Relaxed structures: SrCuBi

In SrCuBi, a fraction x of the Bi atoms was replaced by Sb. Every composition used one cell of 12 atoms with 4 of these sites, and the atoms and the lattice relaxed.

SrCuBi (Cmcm), relaxed in r2SCAN:
{"group": "Cmcm", "cell": {"a": 4.632, "b": 8.016, "c": 8.949}, "sites": [["Bi", "4c", 0, 0.3334, 0.75], ["Cu", "4c", 0, 0.3331, 0.25], ["Sr", "4a", 0, 0, 0]]}

SrCuBi (Cmcm), relaxed in PBEsol:
{"group": "Cmcm", "cell": {"a": 4.597, "b": 7.95, "c": 8.776}, "sites": [["Bi", "4c", 0, 0.3335, 0.75], ["Cu", "4c", 0, 0.333, 0.25], ["Sr", "4a", 0, 0, 0]]}

SrCuBi (Cmcm), relaxed in r2SCAN+D3(BJ)-ATM:
{"group": "Cmcm", "cell": {"a": 4.616, "b": 7.987, "c": 8.843}, "sites": [["Bi", "4c", 0, 0.3334, 0.75], ["Cu", "4c", 0, 0.3331, 0.25], ["Sr", "4a", 0, 0, 0]]}

SrCuBi (Cmcm), relaxed in HSE06:
{"group": "Cmcm", "cell": {"a": 4.664, "b": 8.075, "c": 8.905}, "sites": [["Bi", "4c", 0, 0.3334, 0.75], ["Cu", "4c", 0, 0.3332, 0.25], ["Sr", "4a", 0, 0, 0]]}

SrCuBi (Cmcm), relaxed in HSEsol:
{"group": "Cmcm", "cell": {"a": 4.606, "b": 7.974, "c": 8.776}, "sites": [["Bi", "4c", 0, 0.3334, 0.75], ["Cu", "4c", 0, 0.3332, 0.25], ["Sr", "4a", 0, 0, 0]]}

Sr4Cu4Bi3Sb (Imm2), relaxed in PBEsol:
{"group": "Imm2", "cell": {"a": 4.562, "b": 17.535, "c": 7.899}, "sites": [["Bi", "2a", 0, 0, 0.6657], ["Bi", "4d", 0, 0.2506, 0.3333], ["Cu", "2a", 0, 0, 0.3251], ["Cu", "2b", 0, 0.5, 0.3417], ["Cu", "4d", 0, 0.249, 0.6667], ["Sb", "2b", 0, 0.5, 0.6679], ["Sr", "4d", 0, 0.1238, 0.002], ["Sr", "4d", 0, 0.3756, 0.9979]]}

Sr4Cu4Bi3Sb (Imm2), relaxed in HSE06:
{"group": "Imm2", "cell": {"a": 4.633, "b": 17.778, "c": 8.026}, "sites": [["Bi", "2a", 0, 0, 0.6659], ["Bi", "4d", 0, 0.2504, 0.3333], ["Cu", "2a", 0, 0, 0.3255], ["Cu", "2b", 0, 0.5, 0.3414], ["Cu", "4d", 0, 0.2493, 0.6666], ["Sb", "2b", 0, 0.5, 0.6677], ["Sr", "4d", 0, 0.1241, 0.0015], ["Sr", "4d", 0, 0.3756, 0.9983]]}

Sr2Cu2BiSb (C2/m), relaxed in PBEsol:
{"group": "C2/m", "cell": {"a": 19.199, "b": 4.527, "c": 7.847, "beta": 114.12}, "sites": [["Bi", "4i", 0.1256, 0, 0.7913], ["Cu", "4i", 0.1241, 0, 0.4495], ["Cu", "4i", 0.1257, 0.5, 0.9675], ["Sb", "4i", 0.1245, 0.5, 0.2926], ["Sr", "2a", 0, 0, 0], ["Sr", "2d", 0, 0.5, 0.5], ["Sr", "4i", 0.2494, 0, 0.2533]]}

Sr2Cu2BiSb (C2/m), relaxed in HSE06:
{"group": "C2/m", "cell": {"a": 19.455, "b": 4.602, "c": 7.977, "beta": 114.19}, "sites": [["Bi", "4i", 0.1253, 0, 0.7912], ["Cu", "4i", 0.1241, 0, 0.4498], ["Cu", "4i", 0.1258, 0.5, 0.9672], ["Sb", "4i", 0.1247, 0.5, 0.2925], ["Sr", "2a", 0, 0, 0], ["Sr", "2d", 0, 0.5, 0.5], ["Sr", "4i", 0.2497, 0, 0.253]]}

Sr2Cu2BiSb (C2/m), relaxed in HSEsol:
{"group": "C2/m", "cell": {"a": 19.188, "b": 4.546, "c": 7.88, "beta": 114.24}, "sites": [["Bi", "4i", 0.1254, 0, 0.7912], ["Cu", "4i", 0.1242, 0, 0.4502], ["Cu", "4i", 0.1257, 0.5, 0.9668], ["Sb", "4i", 0.1247, 0.5, 0.2925], ["Sr", "2a", 0, 0, 0], ["Sr", "2d", 0, 0.5, 0.5], ["Sr", "4i", 0.2496, 0, 0.2528]]}

Sr4Cu4BiSb3 (Imm2), relaxed in PBEsol:
{"group": "Imm2", "cell": {"a": 4.496, "b": 17.509, "c": 7.79}, "sites": [["Bi", "2b", 0, 0.5, 0.3345], ["Cu", "2a", 0, 0, 0.6585], ["Cu", "2b", 0, 0.5, 0.6745], ["Cu", "4d", 0, 0.2507, 0.3335], ["Sb", "2a", 0, 0, 0.3319], ["Sb", "4d", 0, 0.2495, 0.6667], ["Sr", "4d", 0, 0.1262, 0.002], ["Sr", "4d", 0, 0.3744, 0.9982]]}

Sr4Cu4BiSb3 (Imm2), relaxed in r2SCAN+D3(BJ)-ATM:
{"group": "Imm2", "cell": {"a": 4.521, "b": 17.635, "c": 7.834}, "sites": [["Bi", "2b", 0, 0.5, 0.3344], ["Cu", "2a", 0, 0, 0.6585], ["Cu", "2b", 0, 0.5, 0.6745], ["Cu", "4d", 0, 0.2506, 0.3334], ["Sb", "2a", 0, 0, 0.332], ["Sb", "4d", 0, 0.2497, 0.6667], ["Sr", "4d", 0, 0.126, 0.0016], ["Sr", "4d", 0, 0.3745, 0.9985]]}

Sr4Cu4BiSb3 (Imm2), relaxed in HSE06:
{"group": "Imm2", "cell": {"a": 4.574, "b": 17.707, "c": 7.924}, "sites": [["Bi", "2b", 0, 0.5, 0.3343], ["Cu", "2a", 0, 0, 0.6589], ["Cu", "2b", 0, 0.5, 0.6743], ["Cu", "4d", 0, 0.2507, 0.3334], ["Sb", "2a", 0, 0, 0.3322], ["Sb", "4d", 0, 0.2497, 0.6667], ["Sr", "4d", 0, 0.1259, 0.0016], ["Sr", "4d", 0, 0.3744, 0.9985]]}

SrCuSb (P63/mmc), relaxed in r2SCAN:
{"group": "P6_3/mmc", "cell": {"a": 4.509, "c": 8.894}, "sites": [["Cu", "2d", "1/3", "2/3", 0.75], ["Sb", "2c", "1/3", "2/3", 0.25], ["Sr", "2a", 0, 0, 0]]}

SrCuSb (P63/mmc), relaxed in r2SCAN+D3(BJ)-ATM:
{"group": "P6_3/mmc", "cell": {"a": 4.492, "c": 8.807}, "sites": [["Cu", "2d", "1/3", "2/3", 0.75], ["Sb", "2c", "1/3", "2/3", 0.25], ["Sr", "2a", 0, 0, 0]]}

SrCuSb (P63/mmc), relaxed in HSE06:
{"group": "P6_3/mmc", "cell": {"a": 4.545, "c": 8.837}, "sites": [["Cu", "2d", "1/3", "2/3", 0.75], ["Sb", "2c", "1/3", "2/3", 0.25], ["Sr", "2a", 0, 0, 0]]}

SrCuSb (started in P63/mmc), relaxed in HSEsol:
{"group": "Cmcm", "cell": {"a": 4.491, "b": 7.778, "c": 8.72}, "sites": [["Cu", "4c", 0, 0.3333, 0.25], ["Sb", "4c", 0, 0.3334, 0.75], ["Sr", "4a", 0, 0, 0]]}
